Computed properties of MnCd7SeTe7 (Pmm2)

This crystal was derived from Zn8SeTe7 (Pmm2; itself made from ZnTe by substitution) by replacing 87.5% of the Zn by Cd in an ordered pattern, then replacing Zn by Mn.

Method
HSE06: hybrid DFT (VASP), gave the structure
r2SCAN: meta-GGA DFT (VASP), relaxed for itself
SevenNet-0: machine-learned potential, relaxed for itself

Computing times, on virtual CPUs of a shared Intel Xeon server
Method | k-points | One run
HSE06 (VASP) | 3×2×1 | 8.7 min on 16 CPUs
r2SCAN (VASP) | 6×3×2 | 11 min on 16 CPUs
mBJ (VASP) | 6×3×2 | 17 min on 8 CPUs
SevenNet-0 | n/a | under 1 s on 1 CPU
One run is the wall time to compute the 16-atom cell from scratch, at fixed geometry with those k-points, plus any analysis of its bands, orbitals and charges, which differs between methods. Semilocal runs correct the energies, forces and stresses of HSE06 (VASP) for a coarse k-mesh, and a single run's time leaves them out.

Spin-orbit coupling is left out of the properties listed below, though the crystal holds Te. The formation energy's elemental references include antiferromagnetic fcc Mn. The HSE06 k-mesh is coarse, which can put its gap about 0.1 eV off. The spins were started parallel, and another order may lie lower.

Structure
data_MnCd7SeTe7
_symmetry_space_group_name_H-M 'Pmm2'
_symmetry_Int_Tables_number 25
_cell_length_a 4.594
_cell_length_b 9.184
_cell_length_c 12.943
_cell_angle_alpha 90
_cell_angle_beta 90
_cell_angle_gamma 90
loop_
_atom_site_label
_atom_site_fract_x
_atom_site_fract_y
_atom_site_fract_z
Cd1 0 0.2625 0.7591
Cd2 0.5 0.5 0.5011
Cd3 0 0.2522 0.2452
Mn1 0.5 0.5 0.9832
Cd4 0.5 0 0.0019
Cd5 0.5 0 0.5035
Se1 0 0.5 0.8827
Te1 0.5 0.2531 0.631
Te2 0 0.5 0.3748
Te3 0.5 0.2613 0.1167
Te4 0 0 0.8755
Te5 0 0 0.3732

Properties
Method | Band gap (eV) | Formation energy (eV/atom) | Spin moment per atom (μB) | Volume per atom (Å³)
HSE06 | 1.49 | −0.627 | 0.31 | 34.13
r2SCAN | 1.07 | −0.589 | 0.31 | 33.98
SevenNet-0 | n/a | −0.458 | n/a | 34.82

In HSE06 the conduction edge is mainly Cd s and Te s. PBEsol in the program VASP disagrees on the band gap, giving 0.52 eV. Local-orbital BLYP in the program SIESTA disagrees on the band gap, giving 0.64 eV.

Stability
At 0 K, SevenNet-0 finds no imaginary vibration in a supercell of 32 atoms.